Relaxed structures: CoNiO2

Biaxial strain was applied to CoNiO2 in the (0001) plane. Positive strain is tensile. Indices refer to the conventional cell of the ordered crystal (R-3m). On the cubic axes of the simpler crystal in which Co and Ni aren't told apart, (0001) is of the type {111}. The atoms and the rest of the lattice relaxed, so that the only stress is the imposed one.

CoNiO2 (R-3m), -1.2% biaxial strain in the (0001) plane, spin-polarized, relaxed in PBE (VASP):
{"group": "R-3m", "cell": {"a": 2.877, "c": 15.346}, "sites": [["Co", "3b", 0, 0, 0.5], ["Ni", "3a", 0, 0, 0], ["O", "6c", 0, 0, 0.2517]]}

CoNiO2 (R-3m), -2.4% biaxial strain in the (0001) plane, spin-polarized, relaxed in PBE (VASP):
{"group": "R-3m", "cell": {"a": 2.842, "c": 15.549}, "sites": [["Co", "3b", 0, 0, 0.5], ["Ni", "3a", 0, 0, 0], ["O", "6c", 0, 0, 0.2517]]}

CoNiO2 (R-3m), -3.6% biaxial strain in the (0001) plane, spin-polarized, relaxed in PBE (VASP):
{"group": "R-3m", "cell": {"a": 2.807, "c": 15.744}, "sites": [["Co", "3b", 0, 0, 0.5], ["Ni", "3a", 0, 0, 0], ["O", "6c", 0, 0, 0.2516]]}

CoNiO2 (R-3m), -3.6% biaxial strain in the (0001) plane, other dimensions held, spin-polarized, relaxed in PBE (VASP):
{"group": "R-3m", "cell": {"a": 2.807, "c": 15.145}, "sites": [["Co", "3b", 0, 0, 0.5], ["Ni", "3a", 0, 0, 0], ["O", "6c", 0, 0, 0.2517]]}
